Hexagonal Mg4InCrO7 from first principles

The starting structure is that of Zn4InGaO7 (P63/mmc), with Ga replaced by Cr, and Zn replaced by Mg.

Method
VASP relaxed the atoms and the lattice in PBE+U, with PBE PAW potentials (O, Mg, Cr_pv, In_d), a 520 eV cutoff, Gaussian smearing of 0.05 eV, U = 3.7 eV on Cr d and 8×8×1 k-points along the computed cell's own vectors. r2SCAN was run once at that geometry, with no U, from the same starting spins. Its potential for Cr has the 3p shell in the core. The spins are collinear and spin–orbit coupling is left out, so no moment has an orbital part. An atom's moment is the part within a sphere round it, so the atoms' moments needn't add up to the cell's. In a test, such moments on V to Ni lay typically 0.2 to 0.4 μB from measured ordered moments. In a test, a search of spin orders like the one below ended with antiparallel spins for three in four known antiferromagnets, and with parallel ones for seven in eight ferromagnets.

Computing times, on virtual CPUs of a shared server
Method | k-points | Work | Runs | Total CPU time
PBE+U (VASP) | 8×8×1 | 1 cell of 26 atoms, relaxed | 5 | 5.3 h
r2SCAN (VASP) | 8×8×1 | 1 cell of 26 atoms, fixed geometry | 1 | 3 h
A total includes any relaxation, mostly from another method's geometry, and further runs for band edges, spin states, other properties or references, whose cells and meshes can differ.

In a metal, r2SCAN tends to overstate moments. The PBE+U formation energy is against the pure elements, each relaxed by the same method but with no U on Cr. It includes the fitted corrections of Wang et al. (2021) that the Materials Project uses: −0.687 eV for each O and −1.999 eV for each Cr. In a test on known compounds, such values lay typically 0.05 eV per atom from measured enthalpies, and over 0.18 in one case of ten. It doesn't show whether the crystal is stable against other compounds.

Results
Net spin moment of the 26-atom cell: PBE+U gives 6.00 μB, r2SCAN gives 6.00 μB
Formation energy: PBE+U gives −2.632 eV/atom
Volume: PBE+U gives 12.25 Å³ per atom

In PBE+U the state given has parallel spins, and no gap or one of under 0.1 eV. Its spins started with sizes of 4 μB on Cr. The crystal was first relaxed from a start with parallel spins, and one other pattern of signs was then tried at that geometry. The first state is the one given. The other had antiparallel spins that cancel, and lay within 1 meV per atom of Cr of it, above or below. So small a difference leaves the true order open. The relaxation kept the symmetry of the atoms and their starting spins. Any distortions of under 0.02 Å were then averaged out.

Structure
The crystal is hexagonal (P63/mmc). Its 26-atom cell in POSCAR format:
Mg4InCrO7
1.0
3.3461 0 0
-1.6731 2.8978 0
0 0 32.8343
O Mg Cr In
14 8 2 2
Direct
0.3333 0.6667 0.9664
0.6667 0.3333 0.0336
0.6667 0.3333 0.4664
0.3333 0.6667 0.5336
0 0 0.8876
0 0 0.1124
0 0 0.3876
0 0 0.6124
0.3333 0.6667 0.8109
0.6667 0.3333 0.189
0.6667 0.3333 0.311
0.3333 0.6667 0.6891
0 0 0.75
0 0 0.25
0.3333 0.6667 0.9062
0.6667 0.3333 0.0938
0.6667 0.3333 0.4062
0.3333 0.6667 0.5938
0 0 0.8274
0 0 0.1726
0 0 0.3274
0 0 0.6726
0.3333 0.6667 0.75
0.6667 0.3333 0.25
0 0 0
0 0 0.5

Spin moments in μB, in the same order of atoms:
PBE+U: 0.00 0.00 0.00 0.00 0.00 0.00 0.00 0.00 −0.01 −0.01 −0.01 −0.01 −0.12 −0.12 0.00 0.00 0.00 0.00 0.00 0.00 0.00 0.00 3.01 3.01 0.00 0.00
r2SCAN: 0.00 0.00 0.00 0.00 0.00 0.00 0.00 0.00 0.01 0.01 0.01 0.01 −0.05 −0.05 0.00 0.00 0.00 0.00 0.00 0.00 0.00 0.00 2.90 2.90 0.00 0.00